Relaxed structures: TiPt3

In TiPt3, one Ti atom in 8 was replaced by Y or Lu. All runs used one cell of 32 atoms, in which the atoms and the lattice relaxed.

Y substituting for Ti in TiPt3 (Pm-3m), 1 in 8, relaxed in r2SCAN:
{"group": "Pm-3m", "cell": {"a": 7.886}, "sites": [["Pt", "12i", 0, 0.2569, 0.2569], ["Pt", "12j", 0.2515, 0.2515, 0.5], ["Ti", "1b", 0.5, 0.5, 0.5], ["Ti", "3c", 0, 0.5, 0.5], ["Ti", "3d", 0, 0, 0.5], ["Y", "1a", 0, 0, 0]]}

Y substituting for Ti in TiPt3 (Pm-3m), 1 in 8, relaxed in PBEsol:
{"group": "Pm-3m", "cell": {"a": 7.841}, "sites": [["Pt", "12i", 0, 0.2565, 0.2565], ["Pt", "12j", 0.2514, 0.2514, 0.5], ["Ti", "1b", 0.5, 0.5, 0.5], ["Ti", "3c", 0, 0.5, 0.5], ["Ti", "3d", 0, 0, 0.5], ["Y", "1a", 0, 0, 0]]}

Y substituting for Ti in TiPt3 (Pm-3m), 1 in 8, relaxed in r2SCAN+SOC:
{"group": "Pm-3m", "cell": {"a": 7.881}, "sites": [["Pt", "12i", 0, 0.2569, 0.2569], ["Pt", "12j", 0.2515, 0.2515, 0.5], ["Ti", "1b", 0.5, 0.5, 0.5], ["Ti", "3c", 0, 0.5, 0.5], ["Ti", "3d", 0, 0, 0.5], ["Y", "1a", 0, 0, 0]]}

Y substituting for Ti in TiPt3 (Pm-3m), 1 in 8, relaxed in HISS:
{"group": "Pm-3m", "cell": {"a": 7.838}, "sites": [["Pt", "12i", 0, 0.257, 0.257], ["Pt", "12j", 0.2517, 0.2517, 0.5], ["Ti", "1b", 0.5, 0.5, 0.5], ["Ti", "3c", 0, 0.5, 0.5], ["Ti", "3d", 0, 0, 0.5], ["Y", "1a", 0, 0, 0]]}

Y substituting for Ti in TiPt3 (Pm-3m), 1 in 8, relaxed in HSE06:
{"group": "Pm-3m", "cell": {"a": 7.862}, "sites": [["Pt", "12i", 0, 0.2569, 0.2569], ["Pt", "12j", 0.2516, 0.2516, 0.5], ["Ti", "1b", 0.5, 0.5, 0.5], ["Ti", "3c", 0, 0.5, 0.5], ["Ti", "3d", 0, 0, 0.5], ["Y", "1a", 0, 0, 0]]}

Lu substituting for Ti in TiPt3 (Pm-3m), 1 in 8, relaxed in r2SCAN:
{"group": "Pm-3m", "cell": {"a": 7.874}, "sites": [["Lu", "1a", 0, 0, 0], ["Pt", "12i", 0, 0.2556, 0.2556], ["Pt", "12j", 0.2512, 0.2512, 0.5], ["Ti", "1b", 0.5, 0.5, 0.5], ["Ti", "3c", 0, 0.5, 0.5], ["Ti", "3d", 0, 0, 0.5]]}

Lu substituting for Ti in TiPt3 (Pm-3m), 1 in 8, relaxed in PBEsol:
{"group": "Pm-3m", "cell": {"a": 7.831}, "sites": [["Lu", "1a", 0, 0, 0], ["Pt", "12i", 0, 0.2554, 0.2554], ["Pt", "12j", 0.2511, 0.2511, 0.5], ["Ti", "1b", 0.5, 0.5, 0.5], ["Ti", "3c", 0, 0.5, 0.5], ["Ti", "3d", 0, 0, 0.5]]}

Lu substituting for Ti in TiPt3 (Pm-3m), 1 in 8, relaxed in r2SCAN+SOC:
{"group": "Pm-3m", "cell": {"a": 7.869}, "sites": [["Lu", "1a", 0, 0, 0], ["Pt", "12i", 0, 0.2555, 0.2555], ["Pt", "12j", 0.2511, 0.2511, 0.5], ["Ti", "1b", 0.5, 0.5, 0.5], ["Ti", "3c", 0, 0.5, 0.5], ["Ti", "3d", 0, 0, 0.5]]}

Lu substituting for Ti in TiPt3 (Pm-3m), 1 in 8, relaxed in HISS:
{"group": "Pm-3m", "cell": {"a": 7.829}, "sites": [["Lu", "1a", 0, 0, 0], ["Pt", "12i", 0, 0.2559, 0.2559], ["Pt", "12j", 0.2514, 0.2514, 0.5], ["Ti", "1b", 0.5, 0.5, 0.5], ["Ti", "3c", 0, 0.5, 0.5], ["Ti", "3d", 0, 0, 0.5]]}

Lu substituting for Ti in TiPt3 (Pm-3m), 1 in 8, relaxed in HSE06:
{"group": "Pm-3m", "cell": {"a": 7.854}, "sites": [["Lu", "1a", 0, 0, 0], ["Pt", "12i", 0, 0.2559, 0.2559], ["Pt", "12j", 0.2513, 0.2513, 0.5], ["Ti", "1b", 0.5, 0.5, 0.5], ["Ti", "3c", 0, 0.5, 0.5], ["Ti", "3d", 0, 0, 0.5]]}
